Relaxed structures: CdZnSeTe

In CdZnSeTe, every Cd atom was replaced by Sn, Hg or Pb. Each began in the structure of CdZnSeTe, and the atoms and the lattice relaxed within its symmetry.

HgZnSeTe (P3m1), held on the lattice of CdZnSeTe, relaxed in PBEsol (VASP):
{"group": "P3m1", "cell": {"a": 4.264, "c": 7.132}, "sites": [["Hg", "1b", "1/3", "2/3", 0.5248], ["Se", "1b", "1/3", "2/3", 0.8922], ["Te", "1a", 0, 0, 0.3514], ["Zn", "1a", 0, 0, 0.9833]]}
